Relaxed structures: SrMnSb2

In SrMnSb2, every Sr atom was replaced by Na, Ba, La or Eu. Each began in the structure of SrMnSb2, and the atoms and the lattice relaxed within its symmetry.

SrMnSb2 (P4/nmm), spin-polarized, relaxed in LDA (our DFT code):
{"group": "P4/nmm", "origin": 2, "cell": {"a": 4.274, "c": 11.007}, "sites": [["Mn", "2a", 0.25, 0.75, 0], ["Sb", "2b", 0.25, 0.75, 0.5], ["Sb", "2c", 0.25, 0.25, 0.1379], ["Sr", "2c", 0.25, 0.25, 0.7364]]}

NaMnSb2 (P4/nmm), spin-polarized, unstable to distortion according to a learned potential, relaxed in PBEsol (VASP):
{"group": "P4/nmm", "origin": 2, "cell": {"a": 4.201, "c": 11.184}, "sites": [["Mn", "2a", 0.25, 0.75, 0], ["Na", "2c", 0.25, 0.25, 0.7421], ["Sb", "2b", 0.25, 0.75, 0.5], ["Sb", "2c", 0.25, 0.25, 0.1436]]}

NaMnSb2 (P4/nmm), spin-polarized, unstable to distortion according to a learned potential, relaxed in LDA (our DFT code) (doubtful: it relaxed to a cell whose proportions differ from the given one's by over 8%):
{"group": "P4/nmm", "origin": 2, "cell": {"a": 4.152, "c": 10.749}, "sites": [["Mn", "2a", 0.25, 0.75, 0], ["Na", "2c", 0.25, 0.25, 0.745], ["Sb", "2b", 0.25, 0.75, 0.5], ["Sb", "2c", 0.25, 0.25, 0.1431]]}

BaMnSb2 (P4/nmm), spin-polarized, unstable to distortion according to a learned potential, relaxed in PBEsol (VASP):
{"group": "P4/nmm", "origin": 2, "cell": {"a": 4.375, "c": 12.037}, "sites": [["Ba", "2c", 0.25, 0.25, 0.7316], ["Mn", "2a", 0.25, 0.75, 0], ["Sb", "2b", 0.25, 0.75, 0.5], ["Sb", "2c", 0.25, 0.25, 0.1291]]}

BaMnSb2 (P4/nmm), spin-polarized, unstable to distortion according to a learned potential, relaxed in LDA (our DFT code):
{"group": "P4/nmm", "origin": 2, "cell": {"a": 4.311, "c": 11.882}, "sites": [["Ba", "2c", 0.25, 0.25, 0.7333], ["Mn", "2a", 0.25, 0.75, 0], ["Sb", "2b", 0.25, 0.75, 0.5], ["Sb", "2c", 0.25, 0.25, 0.1265]]}

LaMnSb2 (P4/nmm), spin-polarized, relaxed in r2SCAN (our DFT code):
{"group": "P4/nmm", "origin": 2, "cell": {"a": 4.398, "c": 11.052}, "sites": [["La", "2c", 0.25, 0.25, 0.726], ["Mn", "2a", 0.25, 0.75, 0], ["Sb", "2b", 0.25, 0.75, 0.5], ["Sb", "2c", 0.25, 0.25, 0.153]]}

LaMnSb2 (P4/nmm), spin-polarized, relaxed in LDA (our DFT code):
{"group": "P4/nmm", "origin": 2, "cell": {"a": 4.268, "c": 10.473}, "sites": [["La", "2c", 0.25, 0.25, 0.7397], ["Mn", "2a", 0.25, 0.75, 0], ["Sb", "2b", 0.25, 0.75, 0.5], ["Sb", "2c", 0.25, 0.25, 0.1466]]}

BaMnSb2 (P4/nmm), held on the lattice of SrMnSb2, spin-polarized, relaxed in r2SCAN (our DFT code):
{"group": "P4/nmm", "origin": 2, "cell": {"a": 4.407, "c": 11.704}, "sites": [["Ba", "2c", 0.25, 0.25, 0.7313], ["Mn", "2a", 0.25, 0.75, 0], ["Sb", "2b", 0.25, 0.75, 0.5], ["Sb", "2c", 0.25, 0.25, 0.1362]]}

BaMnSb2 (P4/nmm), held on the lattice of SrMnSb2, spin-polarized, relaxed in PBEsol (VASP):
{"group": "P4/nmm", "origin": 2, "cell": {"a": 4.33, "c": 11.25}, "sites": [["Ba", "2c", 0.25, 0.25, 0.7374], ["Mn", "2a", 0.25, 0.75, 0], ["Sb", "2b", 0.25, 0.75, 0.5], ["Sb", "2c", 0.25, 0.25, 0.1345]]}

BaMnSb2 (P4/nmm), held on the lattice of SrMnSb2, spin-polarized, relaxed in LDA (our DFT code):
{"group": "P4/nmm", "origin": 2, "cell": {"a": 4.272, "c": 11.006}, "sites": [["Ba", "2c", 0.25, 0.25, 0.7395], ["Mn", "2a", 0.25, 0.75, 0], ["Sb", "2b", 0.25, 0.75, 0.5], ["Sb", "2c", 0.25, 0.25, 0.132]]}
